Crystal record: Cr3FeCo4 (P21/m)

Cr3FeCo4 was modelled from CrCo (Pmma) by replacing 25% of the Cr by Fe in an ordered pattern, then rearranging the Fe and Cr atoms into a pattern of space group P21/m.

We optimised the atoms and lattice with plane-wave r2SCAN in VASP, keeping the symmetry. For comparison we relaxed it with PBEsol (VASP) and the machine-learned potential PET-OMat-S.

Computing times, on virtual CPUs of a shared Intel Xeon server
Method | k-points | One run
r2SCAN (VASP) | 6×5×5 | not given
r2SCAN (GPAW) | 6×5×5 | 12 min on 8 CPUs
PBEsol (VASP) | 6×5×5 | not given
PET-OMat-S | n/a | under 1 s on 1 CPU
One run is the wall time to compute the 16-atom cell from scratch, at fixed geometry with those k-points, plus any analysis of its bands, orbitals and charges, which differs between methods.

The properties listed below are for a state with no moment on Co, Cr or Fe. The density of states is a broadened average over interpolated bands, and can be 20% or more from the value at the Fermi level itself. The k-mesh alone can make changes of about 3% in the density of states, so its trend here is hardly resolved. A review of the runs doubts the formation energy from r2SCAN (VASP), as a missing or small moment may come from starting with too little spin, or none.

The crystal is monoclinic (P21/m). Its primitive cell in POSCAR format:
Cr3FeCo4
1.0
0 4.8757 0
-3.9442 0 4.3022
3.9364 0 4.295
Fe Cr Co
2 6 8
Direct
0 0.7109 0.4623
0.5 0.7916 0.0402
0.5 0.2052 0.9627
0 0.2136 0.9584
0.5 0.7132 0.4554
0 0.2973 0.5398
0.5 0.2889 0.5441
0 0.7893 0.0471
0.7487 0.4625 0.2088
0.2497 0.9574 0.7107
0.7503 0.9574 0.7107
0.2513 0.4625 0.2088
0.7497 0.5451 0.7918
0.2487 0.04 0.2937
0.7513 0.04 0.2937
0.2503 0.5451 0.7918

At 0 K, PET-OMat-S finds no imaginary vibration in a supercell of 32 atoms. In r2SCAN it is unstable against its elements.

Formation energy (eV/atom): r2SCAN gives 0.346, PBEsol gives −0.021, PET-OMat-S gives 0.026
Volume per atom (Å³): r2SCAN gives 10.32, PBEsol gives 10.24, PET-OMat-S gives 10.64
Bulk modulus (GPa): PET-OMat-S gives 201
Density of states within 0.4 eV of E_F (states/eV per atom): r2SCAN gives 0.98, PBEsol gives 1.07

It has no band gap in r2SCAN, and the states at the Fermi level are mainly Co d and Cr d.